Mg3Cd4BeTe8 (Pm)

This crystal was modelled from Mg3Cd4HgSe8 (Pm; itself made from CdSe by substitution) by replacing Se by Te, then replacing Hg by Be.

How was it computed?
The geometry is from LDA (VASP, 450 eV cutoff) under symmetry constraints. Single-point runs followed with the hybrid HSE06@PBE (GPAW). Values from the machine-learned potential SevenNet-l3i5 follow a separate relaxation.

Computing times, on virtual CPUs of a shared server
Method | k-points | One run
LDA (VASP) | 3×5×2 | not given
HSE06@PBE (GPAW) | 2×3×1 | 99 s on 4 CPUs
SevenNet-l3i5 | n/a | under 1 s on 1 CPU
One run is the wall time to compute the 16-atom cell from scratch, at fixed geometry with those k-points, plus any analysis of its bands, orbitals and charges, which differs between methods.

Spin-orbit coupling is left out of the properties listed below, though the crystal holds Te.

Where are the atoms?
The crystal is monoclinic (Pm). Its primitive cell in POSCAR format:
Mg3Cd4BeTe8
1.0
-0.0102 7.6813 0
0 0 4.444
14.6584 -0.0149 0
Mg Te Cd Be
3 8 4 1
Direct
0.8392 0.5 0.2481
0.1693 0.5 0.5003
0.8376 0.5 0.7533
0.8355 0.5 0.436
0.1636 0.5 0.1673
0.8648 0.5 0.9415
0.1688 0.5 0.6872
0.3279 0 0.431
0.6714 0 0.1871
0.3078 0 0.9525
0.6635 0 0.6929
0.3288 0 0.2413
0.6621 0 0.5027
0.3274 0 0.7631
0.668 0 0.9978
0.1645 0.5 0.0011

What is known of its stability?
At 0 K, SevenNet-l3i5 finds no imaginary vibration in a supercell of 64 atoms.

What does the calculation predict?
Band gap (eV): LDA gives 1.44, HSE06@PBE gives 2.37
Formation energy (eV/atom): LDA gives −0.507, SevenNet-l3i5 gives −0.590
Volume per atom (Å³): LDA gives 31.27, SevenNet-l3i5 gives 33.96
Bulk modulus (GPa): SevenNet-l3i5 gives 36
Harmonic-mean electron mass (m_e): LDA gives 0.129

In LDA the gap is direct; the valence edge is mainly Te p; the conduction edge is mainly Te s and Cd s.